Crystal record: W4GaTe8 (F-43m)

This crystal was derived from W4GaS8 (F-43m; itself made from Mo4AlS8 by substitution) by replacing S by Te.

We optimised the atoms and lattice with plane-wave PBE in GPAW, keeping the symmetry. For comparison we relaxed it with the machine-learned potential PET-MAD-S 1.6.

Computing times, on virtual CPUs of a shared server
Method | k-points | One run
PBE (GPAW) | 6×6×6 | 2.6 min on 2 CPUs
r2SCAN+rVV10 (VASP) | 6×6×6 | not given
PET-MAD-S 1.6 | n/a | under 1 s on 1 CPU
One run is the wall time to compute the 13-atom cell from scratch, at fixed geometry with those k-points, plus any analysis of its bands, orbitals and charges, which differs between methods.

The density of states is a broadened average over interpolated bands, and can be 20% or more from the value at the Fermi level itself. The orbitals' densities at the program's own Fermi level add up to more than the PBE density of states. Two such values in three are over 10% too low, and some by half. A review of the runs doubts the density of states, as the average over energy may be far from the value at the Fermi level itself, and can even change the other way.

The crystal is cubic (F-43m). Its primitive cell in extended XYZ format, in Å:
13
Lattice="-3.8779 -3.8779 5.4841 0 -7.7557 0 3.8779 -3.8779 5.4841" pbc="T T T"
Te 1.718 -11.634 7.011
Te 0 -13.352 9.441
Te 0 -9.916 9.441
Te 2.141 -7.756 6.998
Te 0 -9.897 3.97
Te 0 -5.614 3.97
Te -2.141 -7.756 6.998
Te -1.718 -11.634 7.011
Ga 0 0 0
W 1.515 -7.756 4.413
W 0 -9.271 6.555
W 0 -6.241 6.555
W -1.515 -7.756 4.413

Property | PBE | PET-MAD-S 1.6
Formation energy (eV/atom) | −0.055 | −0.085
Volume per atom (Å³) | 25.38 | 25.14
Bulk modulus (GPa) | n/a | 76
Density of states within 0.4 eV of E_F (states/eV per atom) | 0.40 | n/a

It has no band gap in PBE, and the states at the Fermi level are mainly W d.

At 0 K, PET-MAD-S 1.6 finds no imaginary vibration at the zone centre.